Relaxed structures from a DFT study of interstitial Ta in BN (P63/mmc)

They can include metastable forms and reference structures, such as a clean host or a free molecule. Learned potentials proposed many of the starting structures, and made any amorphous part.

A periodic cell (B48N48Ta, charge +5), relaxed in DD-RSH-CAM:
97
Lattice="3.7508 -6.4965 6.5286 -7.5016 0 6.5286 -5.001 -8.662 0" pbc="T T T"
Ta -0.561 -0.321 0.359
N -3.807 -7.984 1.649
B -2.48 -7.225 1.563
N -2.508 -5.798 1.586
B -1.245 -5.094 1.612
N -3.719 -3.59 1.621
B -2.471 -2.902 1.643
B -3.725 -5.032 1.656
N -1.242 -3.636 1.668
N -2.392 -1.388 1.674
N -4.987 -5.742 1.774
B 0.016 -2.991 1.771
B -3.655 -9.426 1.938
N -6.244 -7.91 1.887
B -4.971 -7.123 1.937
N 0.029 -1.471 1.889
B -6.31 -9.424 2.547
N -6.261 -9.381 4.16
B -7.538 -10.129 4.635
B -4.955 -10.117 4.594
B -6.247 -7.885 4.593
N -4.991 -11.53 4.735
N -3.748 -9.376 4.713
N -4.997 -7.213 4.7
N -8.744 -9.383 4.831
B -8.739 -7.936 4.837
B -3.737 -7.925 4.765
N -7.492 -7.216 4.754
N -2.499 -7.211 4.83
B -4.987 -5.759 4.841
B -2.494 -5.766 4.847
B -0.014 -5.77 4.82
N -1.24 -5.041 4.826
N 1.255 -5.039 4.828
B -1.24 -3.607 4.768
N -2.488 -2.875 4.756
B -3.741 -12.239 4.859
B -2.489 -10.094 4.877
N -1.249 -9.378 4.903
B -1.26 -7.938 4.861
N -0.001 -7.212 4.853
B -7.491 -5.762 4.854
N -6.239 -5.048 4.873
N -3.74 -5.045 4.869
B -6.223 -3.621 4.902
B -3.736 -3.611 4.875
N -4.988 -2.881 4.945
N -2.495 -11.541 4.957
B -4.964 -1.465 4.999
B -1.249 -12.232 5.065
N -6.276 -0.723 5.124
N -5 -10.109 8.144
B -6.251 -9.398 8.143
N -8.768 -7.963 8.107
N -6.256 -7.958 8.136
N -1.219 -7.934 8.148
B -7.501 -7.243 8.119
N -7.507 -5.803 8.136
N -6.256 -12.278 8.17
N -3.752 -12.256 8.231
B -7.505 -11.563 8.176
B -5.02 -11.539 8.174
B -2.506 -11.519 8.246
N -7.5 -10.122 8.153
N -2.487 -10.096 8.176
B -8.726 -9.403 8.187
B -3.75 -9.388 8.157
B -1.236 -9.377 8.155
N -3.744 -7.949 8.178
B -5.003 -7.241 8.154
B -2.495 -7.223 8.155
B 0.001 -7.197 8.175
N -5.004 -5.801 8.197
N -2.502 -5.786 8.18
N 0 -5.767 8.211
B -6.251 -5.098 8.178
B -3.755 -5.076 8.177
B -1.272 -5.047 8.179
N -6.245 -3.644 8.244
N -3.751 -3.634 8.203
B -3.816 -13.657 8.299
N -9.977 -10.137 8.31
B -4.984 -2.933 8.261
B -3.712 -7.992 11.304
B -5.025 -5.715 11.307
N -4.996 -11.546 11.43
B -5.011 -10.118 11.394
N -6.253 -9.386 11.414
N -3.742 -9.384 11.381
B -6.311 -7.972 11.38
B -7.464 -14.418 11.532
N -6.244 -13.716 11.469
B -6.245 -12.26 11.476
N -7.502 -11.553 11.534
B -7.512 -10.107 11.456
N -4.996 -7.214 11.478
N -8.768 -13.746 11.685

A periodic cell (B48N48Ta, charge +4, net moment 1 μB), relaxed in DD-RSH-CAM:
97
Lattice="3.7508 -6.4965 6.5286 -7.5016 0 6.5286 -5.001 -8.662 0" pbc="T T T"
Ta -0.412 -0.282 0.324
B -2.48 -7.224 1.605
N -2.506 -5.795 1.618
B -1.246 -5.084 1.639
N -3.728 -3.598 1.65
N -3.794 -7.976 1.701
B -3.731 -5.037 1.677
N -1.244 -3.633 1.72
B -2.481 -2.897 1.715
N -4.991 -5.748 1.782
B 0.007 -2.967 1.811
N -2.433 -1.414 1.789
N -6.238 -7.925 1.924
B -3.67 -9.428 1.972
B -4.984 -7.137 1.958
N 0.017 -1.462 1.96
B -6.303 -9.419 2.534
N -6.257 -9.379 4.215
B -7.531 -10.126 4.643
B -4.964 -10.115 4.623
B -6.248 -7.895 4.622
N -3.749 -9.377 4.745
N -5 -7.214 4.74
B -3.744 -12.248 4.844
N -4.995 -11.532 4.753
N -8.746 -9.384 4.81
B -8.741 -7.937 4.816
B -3.74 -7.928 4.796
N -7.493 -7.217 4.765
B -0.013 -5.769 4.818
N -1.245 -5.042 4.839
N 1.246 -5.037 4.795
B -1.244 -3.607 4.784
N -2.492 -2.876 4.774
N -2.495 -11.543 4.935
B -2.49 -10.096 4.883
N -1.248 -9.378 4.912
B -1.256 -7.937 4.876
N -2.5 -7.213 4.853
N 0.002 -7.213 4.856
B -7.494 -5.764 4.853
B -4.991 -5.761 4.858
B -2.496 -5.767 4.866
N -6.244 -5.05 4.874
N -3.743 -5.047 4.885
B -6.232 -3.619 4.878
B -3.741 -3.611 4.875
N -4.992 -2.882 4.916
B -4.973 -1.462 4.941
N -7.5 -10.12 8.142
N -5 -10.111 8.125
B -6.25 -9.397 8.126
B -3.75 -9.39 8.139
N -8.764 -7.959 8.125
N -6.254 -7.955 8.116
B -7.5 -7.237 8.118
B -5.001 -7.236 8.127
B -2.494 -7.225 8.145
N -7.505 -5.796 8.137
N -6.255 -12.278 8.156
N -3.75 -12.268 8.222
B -7.505 -11.563 8.161
B -5.014 -11.547 8.16
B -2.506 -11.529 8.241
N -2.491 -10.102 8.168
B -8.73 -9.401 8.193
B -1.239 -9.381 8.169
N -3.745 -7.949 8.15
N -1.227 -7.938 8.165
B 0.005 -7.208 8.233
N -5.003 -5.795 8.163
N -2.502 -5.786 8.166
N -0.001 -5.771 8.24
B -6.252 -5.086 8.169
B -3.753 -5.071 8.155
B -1.265 -5.051 8.178
N -6.251 -3.634 8.247
N -3.753 -3.629 8.187
B -3.798 -13.68 8.31
N -9.98 -10.133 8.324
B -4.989 -2.925 8.26
N -3.745 -9.39 11.344
B -3.729 -7.988 11.251
B -5.033 -5.728 11.286
B -7.468 -14.417 11.448
N -6.244 -13.714 11.423
B -6.246 -12.26 11.449
N -4.998 -11.547 11.418
B -5.009 -10.116 11.38
N -6.251 -9.382 11.408
B -6.295 -7.962 11.375
N -4.987 -7.211 11.407
B -8.751 -12.238 11.542
N -7.502 -11.551 11.503
B -7.509 -10.104 11.452
N -8.765 -13.74 11.598
N -2.524 -7.218 11.55
